Magnetic moments of PtFe3Mn4O12 (P-1)

The starting structure is that of Mn7PbO12 (R-3), with the Mn on one of its sites replaced by Fe, and Pb replaced by Pt.

VASP relaxed the atoms and the lattice in PBE+U, with PBE PAW potentials (O, Mn_pv, Fe_pv, Pt), a 520 eV cutoff, Gaussian smearing of 0.05 eV, U = 3.9 eV on Mn d, U = 5.3 eV on Fe d and 4×4×4 k-points along the computed cell's own vectors. r2SCAN was run once at that geometry, with no U, from the same starting spins. The spins are collinear and spin–orbit coupling is left out, so no moment has an orbital part. An atom's moment is the part within a sphere round it, so the atoms' moments needn't add up to the cell's. In a test, such moments on V to Ni lay typically 0.2 to 0.4 μB from measured ordered moments. In a test, a search of spin orders like the one below ended with antiparallel spins for three in four known antiferromagnets, and with parallel ones for seven in eight ferromagnets.

Computing times, on virtual CPUs of a shared Intel Xeon server
Method | k-points | Work | Runs | Total CPU time
PBE+U (VASP) | 4×4×4 | 1 cell of 20 atoms, relaxed | 8 | 2.1 h
r2SCAN (VASP) | 4×4×4 | 1 cell of 20 atoms, fixed geometry | 1 | 49 min
A total includes any relaxation, mostly from another method's geometry, and further runs for band edges, spin states, other properties or references, whose cells and meshes can differ.

A machine-learned potential finds that the relaxed structure, once disturbed, distorts and gains about 8 meV per atom or more. The atoms moved far, or the cell changed much in shape, as it relaxed. So its bonds may not be those of the starting structure. The relaxed crystal lies within 0.1 Å of the higher symmetry R-3. In a test of crystals so near a higher symmetry, about one in twenty had stopped over 1 meV per atom short of its minimum. The PBE+U formation energy is against the pure elements, each relaxed by the same method but with no U on Mn or Fe. It includes the fitted corrections of Wang et al. (2021) that the Materials Project uses: −0.687 eV for each O, −1.668 eV for each Mn and −2.256 eV for each Fe. In a test on known compounds, such values lay typically 0.05 eV per atom from measured enthalpies, and over 0.18 in one case of ten. It doesn't show whether the crystal is stable against other compounds.

The crystal is triclinic (P-1). Its 20-atom cell in JSON:
{"lattice_angstrom": [[5.3121, 3.0723, 2.1793], [-5.3133, 3.0741, 2.1797], [0.001, -6.1399, 2.1705]], "species": ["O", "O", "O", "O", "O", "O", "O", "O", "O", "O", "O", "O", "Mn", "Mn", "Mn", "Mn", "Fe", "Fe", "Fe", "Pt"], "fractional": [[0.821, 0.6362, 0.307], [0.3051, 0.8258, 0.6393], [0.6361, 0.3075, 0.8207], [0.179, 0.3638, 0.693], [0.6949, 0.1742, 0.3607], [0.3639, 0.6925, 0.1793], [0.3425, 0.2074, 0.0539], [0.0481, 0.3405, 0.2036], [0.2025, 0.0461, 0.3394], [0.6575, 0.7926, 0.9461], [0.9519, 0.6595, 0.7964], [0.7975, 0.9539, 0.6606], [0.0, 0.0, 0.5], [0.5, 0.0, 0.0], [0.0, 0.5, 0.0], [0.5, 0.5, 0.5], [0.5, 0.5, 0.0], [0.0, 0.5, 0.5], [0.5, 0.0, 0.5], [0.0, 0.0, 0.0]]}

Spin moments in μB, in the same order of atoms:
PBE+U: −0.02 −0.17 −0.04 −0.02 −0.17 −0.04 0.03 −0.11 −0.10 0.03 −0.11 −0.10 3.89 3.90 3.90 −4.66 4.27 −4.27 −4.27 −0.02
r2SCAN: 0.00 −0.19 −0.02 0.00 −0.19 −0.02 0.06 −0.11 −0.11 0.06 −0.11 −0.11 3.75 3.74 3.75 −4.60 4.06 −4.06 −4.06 0.00

Property | Method and value
Net spin moment of the 20-atom cell | PBE+U gives 2.00 μB, r2SCAN gives 2.00 μB
Formation energy | PBE+U gives −1.677 eV/atom
Volume | PBE+U gives 10.65 Å³ per atom

In PBE+U the state given has antiparallel spins that don't cancel, and a gap at the computed k-points. Its spins started with sizes of 5 μB on Mn and 5 μB on Fe. The crystal was first relaxed from a start with parallel spins, and two other patterns of signs were then tried at that geometry. The lower lay 41 meV per atom of Fe or Mn below the first state, so it was relaxed in its turn and is the one given. The first had parallel spins, with a net moment of 32.00 μB for this cell. An order that wasn't tried may lie lower. The relaxation kept the symmetry of the atoms and their starting spins. Any distortions of under 0.02 Å were then averaged out. The crystal started in the space group R-3 and ended in P-1. That change may belong to this one state at 0 K, and need not be seen in a sample.